Crystal record: H4MnSOCl2 (C2)

This crystal was modelled from H4MnO2Cl2 (C2/m) by replacing 50% of the O by S in an ordered pattern.

Method
Structure relaxed by r2SCAN+D3(BJ) in the program VASP. Also run on that structure: the hybrid HSE06 (Quantum ESPRESSO). Relaxed separately: rev-vdW-DF2 (VASP).

Computing times, on virtual CPUs of a shared Intel Xeon server
Method | k-points | One run
r2SCAN+D3(BJ) (VASP) | 5×5×7 | not given
r2SCAN+D3(BJ) (GPAW) | 5×5×7 | 5 min on 8 CPUs
rev-vdW-DF2 (VASP) | 5×5×7 | not given
SCAN (VASP) | 5×5×7 | not given
HSE06 (Quantum ESPRESSO) | 3×3×4 | not given
One run is the wall time to compute the 9-atom cell from scratch, at fixed geometry with those k-points, plus any analysis of its bands, orbitals and charges, which differs between methods.

The cell's proportions changed by 38% as it relaxed. A machine-learned potential finds that this structure, once disturbed, distorts and gains at least 14 meV per atom. The HSE06 k-mesh misses a band edge, which was reached by a step of 0.15 eV along the r2SCAN+D3(BJ) bands. The formation energy's elemental references include antiferromagnetic fcc Mn and the S8 molecule. The spins were started parallel, and another order may lie lower.

Structure
The crystal is monoclinic (C2). Its primitive cell in POSCAR format:
H4MnSOCl2
1.0
3.4958 -5.2074 0.2231
3.4958 5.2074 0.2231
-0.5144 0 3.5871
H S O Cl Mn
4 1 1 2 1
Direct
0.2409 0.5967 0.7624
0.4033 0.7591 0.2376
0.8098 0.4007 0.0939
0.5993 0.1902 0.9061
0.2349 0.7651 0
0.7592 0.2408 0
0.7511 0.7638 0.4787
0.2362 0.2489 0.5213
0.9653 0.0347 0

Properties
Property | r2SCAN+D3(BJ) | HSE06 | rev-vdW-DF2
Band gap (eV) | 2.93 | 4.59 | 1.55
Formation energy (eV/atom) | −0.959 | n/a | −0.764
Spin moment per atom (μB) | 0.56 | 0.56 | 0.56
Volume per atom (Å³) | 14.64 | n/a | 14.79

In r2SCAN+D3(BJ) the valence edge is mainly Mn d and Cl p; the conduction edge is mainly Mn d.

Stability
At 0 K, the machine-learned potential PET-OMat-S+D3(BJ) finds it unstable, with imaginary vibration at the zone centre (down to 154i cm⁻¹).